Relaxed structures: Si5Ge4Sn

In Si5Ge4Sn, one Sn atom in 5 was replaced by C or Ga. All runs used one cell of 50 atoms, in which the atoms and the lattice relaxed.

C substituting for Sn in Si5Ge4Sn (Cm), 1 in 5, relaxed in r2SCAN:
50
Lattice="4.7518 0 -8.4095 -6.5357 -9.8551 -0.0012 -6.5357 9.8551 -0.0012" pbc="T T T"
Ge 0.425 -5.897 -7.976
Ge 0.448 -1.963 -7.98
Ge 0.448 1.963 -7.98
Ge 0.425 5.897 -7.976
Ge -5.629 0 -7.874
Sn -3.537 -7.846 -7.563
Sn -3.56 -3.854 -7.581
Sn -3.56 3.854 -7.581
Sn -3.537 7.846 -7.563
C -3.554 0 -7.532
Ge -3.029 -1.628 -6.374
Ge -3.029 1.628 -6.374
Ge -2.891 -5.84 -6.083
Ge -9.344 0 -6.135
Ge -2.891 5.84 -6.083
Si -0.644 -1.901 -5.874
Si -0.644 1.901 -5.874
Si -7.084 -3.928 -5.773
Si -6.96 0 -5.817
Si -7.084 3.928 -5.773
Si 0.001 -3.899 -4.678
Si 0.057 0 -4.656
Si 0.001 3.899 -4.678
Si -6.496 -1.931 -4.55
Si -6.496 1.931 -4.55
Si -4.169 -1.901 -4.21
Si -4.169 1.901 -4.21
Si -4.209 -5.917 -4.115
Si -10.678 0 -4.128
Si -4.209 5.917 -4.115
Si -3.541 -3.897 -3.016
Si -10.082 -1.978 -2.951
Si -10.082 1.978 -2.951
Si -3.541 3.897 -3.016
Si -3.606 0 -2.931
Si -1.191 -3.905 -2.662
Si -1.191 3.905 -2.662
Si -1.225 0 -2.65
Si -7.775 -1.919 -2.53
Si -7.775 1.919 -2.53
Ge -7.141 -3.963 -1.477
Ge -7.141 3.963 -1.477
Ge -0.526 -1.93 -1.43
Ge -0.526 1.93 -1.43
Ge -7.347 0 -1.027
Ge -4.777 -3.914 -0.936
Ge -4.873 0 -0.856
Ge -4.777 3.914 -0.936
Ge -11.2 -1.917 -0.843
Ge -11.2 1.917 -0.843

C substituting for Sn in Si5Ge4Sn (Cm), 1 in 5, relaxed in PBEsol:
50
Lattice="4.7437 0 -8.3933 -6.5242 -9.8379 -0.001 -6.5242 9.8379 -0.001" pbc="T T T"
Ge 0.418 -5.886 -7.959
Ge 0.446 -1.959 -7.962
Ge 0.446 1.959 -7.962
Ge 0.418 5.886 -7.959
Ge -5.604 0 -7.853
Sn -3.553 -3.846 -7.569
Sn -3.553 3.846 -7.569
Sn -3.528 -7.826 -7.548
C -3.546 0 -7.52
Sn -3.528 7.826 -7.548
Ge -3.027 -1.619 -6.367
Ge -3.027 1.619 -6.367
Ge -2.884 -5.825 -6.06
Ge -9.321 0 -6.123
Ge -2.884 5.825 -6.06
Si -0.649 -1.896 -5.86
Si -0.649 1.896 -5.86
Si -7.065 -3.916 -5.752
Si -6.939 0 -5.805
Si -7.065 3.916 -5.752
Si 0 -3.89 -4.674
Si 0 3.89 -4.674
Si 0.06 0 -4.646
Si -6.484 -1.924 -4.533
Si -6.484 1.924 -4.533
Si -4.16 -1.897 -4.207
Si -4.16 1.897 -4.207
Si -4.21 -5.907 -4.1
Si -10.66 0 -4.119
Si -4.21 5.907 -4.1
Si -3.534 -3.888 -3.016
Si -3.534 3.888 -3.016
Si -10.065 -1.974 -2.948
Si -3.602 0 -2.929
Si -10.065 1.974 -2.948
Si -1.19 -3.894 -2.663
Si -1.229 0 -2.651
Si -1.19 3.894 -2.663
Si -7.764 -1.908 -2.522
Si -7.764 1.908 -2.522
Ge -7.131 -3.957 -1.482
Ge -7.131 3.957 -1.482
Ge -0.522 -1.924 -1.43
Ge -0.522 1.924 -1.43
Ge -7.343 0 -1.013
Ge -4.768 -3.904 -0.938
Ge -4.868 0 -0.859
Ge -4.768 3.904 -0.938
Ge -11.174 -1.908 -0.838
Ge -11.174 1.908 -0.838

Ga substituting for Sn in Si5Ge4Sn (Cm), 1 in 5, relaxed in r2SCAN:
50
Lattice="4.7754 0 -8.4989 -6.5863 -9.8892 -0.0114 -6.5863 9.8892 -0.0114" pbc="T T T"
Ge 0.427 -5.939 -8.07
Ge 0.417 -1.971 -8.063
Ge 0.417 1.971 -8.063
Ge 0.427 5.939 -8.07
Ge -6.017 0 -8.05
Sn -3.599 -7.902 -7.67
Sn -3.591 -3.905 -7.655
Ga -3.606 0 -7.685
Sn -3.591 3.905 -7.655
Sn -3.599 7.902 -7.67
Ge -2.92 -5.912 -6.16
Ge -2.95 -1.839 -6.223
Ge -9.493 0 -6.174
Ge -2.95 1.839 -6.223
Ge -2.92 5.912 -6.16
Si -7.139 -3.951 -5.884
Si -0.587 -1.969 -5.883
Si -7.119 0 -5.91
Si -0.587 1.969 -5.883
Si -7.139 3.951 -5.884
Si -6.545 -5.939 -4.71
Si -6.536 -1.966 -4.694
Si 0.051 0 -4.697
Si -6.536 1.966 -4.694
Si -6.545 5.939 -4.71
Si -4.223 -5.935 -4.154
Si -4.209 -1.967 -4.183
Si -10.8 0 -4.166
Si -4.209 1.967 -4.183
Si -4.223 5.935 -4.154
Si -3.579 -3.947 -2.998
Si -10.161 -1.978 -2.993
Si -3.594 0 -2.982
Si -10.161 1.978 -2.993
Si -3.579 3.947 -2.998
Si -1.22 -3.953 -2.694
Si -7.805 -1.951 -2.687
Si -1.23 0 -2.698
Si -7.805 1.951 -2.687
Si -1.22 3.953 -2.694
Ge -7.191 -3.95 -1.493
Ge -0.586 -1.972 -1.479
Ge -0.586 1.972 -1.479
Ge -7.191 3.95 -1.493
Ge -7.259 0 -1.371
Ge -4.797 -7.94 -0.901
Ge -4.813 -3.95 -0.923
Ge -4.853 0 -0.921
Ge -4.813 3.95 -0.923
Ge -4.797 7.94 -0.901

Ga substituting for Sn in Si5Ge4Sn (Cm), 1 in 5, relaxed in PBEsol:
50
Lattice="4.7672 0 -8.4859 -6.5751 -9.8728 -0.0114 -6.5751 9.8728 -0.0114" pbc="T T T"
Ge 0.426 -5.929 -8.056
Ge 0.426 5.929 -8.056
Ge 0.412 -1.967 -8.048
Ge -6.006 0 -8.035
Ge 0.412 1.967 -8.048
Sn -3.592 -7.889 -7.66
Ga -3.598 0 -7.679
Sn -3.592 7.889 -7.66
Sn -3.581 -3.895 -7.642
Sn -3.581 3.895 -7.642
Ge -2.945 -1.827 -6.209
Ge -9.477 0 -6.159
Ge -2.945 1.827 -6.209
Ge -2.915 -5.902 -6.146
Ge -2.915 5.902 -6.146
Si -7.123 -3.944 -5.872
Si -0.585 -1.967 -5.868
Si -7.105 0 -5.899
Si -0.585 1.967 -5.868
Si -7.123 3.944 -5.872
Si -6.531 -5.929 -4.704
Si -6.523 -1.962 -4.688
Si 0.055 0 -4.691
Si -6.523 1.962 -4.688
Si -6.531 5.929 -4.704
Si -4.205 -1.965 -4.172
Si -10.785 0 -4.153
Si -4.205 1.965 -4.172
Si -4.219 -5.925 -4.143
Si -4.219 5.925 -4.143
Si -3.572 -3.94 -2.996
Si -10.143 -1.976 -2.989
Si -3.589 0 -2.979
Si -10.143 1.976 -2.989
Si -3.572 3.94 -2.996
Si -1.221 -3.947 -2.696
Si -7.793 -1.947 -2.689
Si -1.231 0 -2.702
Si -7.793 1.947 -2.689
Si -1.221 3.947 -2.696
Ge -7.181 -3.943 -1.495
Ge -0.587 -1.969 -1.483
Ge -0.587 1.969 -1.483
Ge -7.181 3.943 -1.495
Ge -7.249 0 -1.374
Ge -4.788 -7.928 -0.901
Ge -4.803 -3.944 -0.923
Ge -4.844 0 -0.922
Ge -4.803 3.944 -0.923
Ge -4.788 7.928 -0.901
